Relaxed structures: BaCu2Si

In BaCu2Si, one Cu atom in 16 was replaced by Li or Ni. All runs used one cell of 32 atoms, in which the atoms and the lattice relaxed.

BaCu2Si (R-3m), relaxed in r2SCAN+rVV10:
{"group": "R-3m", "cell": {"a": 4.151, "c": 16.822}, "sites": [["Ba", "3a", 0, 0, 0], ["Cu", "6c", 0, 0, 0.1863], ["Si", "3b", 0, 0, 0.5]]}

Li substituting for Cu in BaCu2Si (R-3m), 1 in 16, relaxed in r2SCAN:
{"group": "R3m", "cell": {"a": 8.366, "c": 33.783}, "sites": [["Ba", "3a", 0, 0, 0.5006], ["Ba", "3a", 0, 0, 0.9982], ["Ba", "9b", 0.0015, 0.5008, 0.0003], ["Ba", "9b", 0.1699, 0.3398, 0.8326], ["Cu", "3a", 0, 0, 0.0919], ["Cu", "3a", 0, 0, 0.4075], ["Cu", "3a", 0, 0, 0.5931], ["Cu", "9b", 0.0003, 0.5001, 0.407], ["Cu", "9b", 0.0014, 0.5007, 0.9076], ["Cu", "9b", 0.0025, 0.5013, 0.5923], ["Cu", "9b", 0.1667, 0.3334, 0.4263], ["Li", "3a", 0, 0, 0.9045], ["Si", "3a", 0, 0, 0.2499], ["Si", "3a", 0, 0, 0.7505], ["Si", "9b", 0.0044, 0.5022, 0.2519], ["Si", "9b", 0.1668, 0.3335, 0.0833]]}

Li substituting for Cu in BaCu2Si (R-3m), 1 in 16, relaxed in PBEsol:
{"group": "R3m", "cell": {"a": 8.291, "c": 33.353}, "sites": [["Ba", "3a", 0, 0, 0.5007], ["Ba", "3a", 0, 0, 0.9981], ["Ba", "9b", 0.0016, 0.5008, 0.0004], ["Ba", "9b", 0.1705, 0.3409, 0.8326], ["Cu", "3a", 0, 0, 0.0924], ["Cu", "3a", 0, 0, 0.407], ["Cu", "3a", 0, 0, 0.5939], ["Cu", "9b", 0.0003, 0.5002, 0.4064], ["Cu", "9b", 0.0013, 0.5006, 0.9071], ["Cu", "9b", 0.0032, 0.5016, 0.5929], ["Cu", "9b", 0.1667, 0.3334, 0.427], ["Li", "3a", 0, 0, 0.9024], ["Si", "3a", 0, 0, 0.2503], ["Si", "3a", 0, 0, 0.7507], ["Si", "9b", 0.0041, 0.502, 0.2521], ["Si", "9b", 0.1668, 0.3336, 0.0831]]}

Li substituting for Cu in BaCu2Si (R-3m), 1 in 16, relaxed in r2SCAN+rVV10:
{"group": "R3m", "cell": {"a": 8.332, "c": 33.572}, "sites": [["Ba", "3a", 0, 0, 0.5006], ["Ba", "3a", 0, 0, 0.9983], ["Ba", "9b", 0.0015, 0.5007, 0.0003], ["Ba", "9b", 0.1701, 0.3401, 0.8326], ["Cu", "3a", 0, 0, 0.0922], ["Cu", "3a", 0, 0, 0.4072], ["Cu", "3a", 0, 0, 0.5934], ["Cu", "9b", 0.0003, 0.5001, 0.4067], ["Cu", "9b", 0.0014, 0.5007, 0.9073], ["Cu", "9b", 0.0025, 0.5013, 0.5927], ["Cu", "9b", 0.1667, 0.3334, 0.4266], ["Li", "3a", 0, 0, 0.904], ["Si", "3a", 0, 0, 0.2499], ["Si", "3a", 0, 0, 0.7504], ["Si", "9b", 0.0042, 0.5021, 0.2518], ["Si", "9b", 0.1668, 0.3335, 0.0833]]}

Ni substituting for Cu in BaCu2Si (R-3m), 1 in 16, relaxed in r2SCAN:
{"group": "R3m", "cell": {"a": 8.321, "c": 33.829}, "sites": [["Ba", "3a", 0, 0, 0.4998], ["Ba", "3a", 0, 0, 0.9989], ["Ba", "9b", 0.0035, 0.5017, 0.5009], ["Ba", "9b", 0.1673, 0.3345, 0.3331], ["Cu", "3a", 0, 0, 0.0924], ["Cu", "3a", 0, 0, 0.4071], ["Cu", "3a", 0, 0, 0.5929], ["Cu", "9b", 0.1667, 0.3333, 0.4261], ["Cu", "9b", 0.1667, 0.3335, 0.7407], ["Cu", "9b", 0.1674, 0.3348, 0.9264], ["Cu", "9b", 0.1676, 0.3353, 0.2403], ["Ni", "3a", 0, 0, 0.9093], ["Si", "3a", 0, 0, 0.2516], ["Si", "3a", 0, 0, 0.75], ["Si", "9b", 0.0002, 0.5001, 0.7499], ["Si", "9b", 0.1696, 0.3393, 0.5819]]}

Ni substituting for Cu in BaCu2Si (R-3m), 1 in 16, relaxed in PBEsol:
{"group": "R3m", "cell": {"a": 8.25, "c": 33.399}, "sites": [["Ba", "3a", 0, 0, 0.0011], ["Ba", "3a", 0, 0, 0.5003], ["Ba", "9b", 0.0018, 0.5009, 0.0002], ["Ba", "9b", 0.1682, 0.3365, 0.8324], ["Cu", "3a", 0, 0, 0.4066], ["Cu", "3a", 0, 0, 0.5937], ["Cu", "3a", 0, 0, 0.9069], ["Cu", "9b", 0, 0.5, 0.5933], ["Cu", "9b", 0.0015, 0.5008, 0.4062], ["Cu", "9b", 0.0016, 0.5008, 0.0937], ["Cu", "9b", 0.1667, 0.3334, 0.2399], ["Ni", "3a", 0, 0, 0.0913], ["Si", "3a", 0, 0, 0.2495], ["Si", "3a", 0, 0, 0.7477], ["Si", "9b", 0.0061, 0.5031, 0.7518], ["Si", "9b", 0.1667, 0.3335, 0.5835]]}

Ni substituting for Cu in BaCu2Si (R-3m), 1 in 16, relaxed in r2SCAN+rVV10:
{"group": "R3m", "cell": {"a": 8.288, "c": 33.614}, "sites": [["Ba", "3a", 0, 0, 0.4998], ["Ba", "3a", 0, 0, 0.999], ["Ba", "9b", 0.0035, 0.5017, 0.5009], ["Ba", "9b", 0.1673, 0.3345, 0.3331], ["Cu", "3a", 0, 0, 0.0928], ["Cu", "3a", 0, 0, 0.4068], ["Cu", "3a", 0, 0, 0.5932], ["Cu", "9b", 0, 0.5, 0.0931], ["Cu", "9b", 0.1667, 0.3335, 0.7404], ["Cu", "9b", 0.1674, 0.3348, 0.9267], ["Cu", "9b", 0.1676, 0.3352, 0.24], ["Ni", "3a", 0, 0, 0.909], ["Si", "3a", 0, 0, 0.2514], ["Si", "3a", 0, 0, 0.75], ["Si", "9b", 0.0002, 0.5001, 0.7499], ["Si", "9b", 0.1696, 0.3391, 0.5819]]}
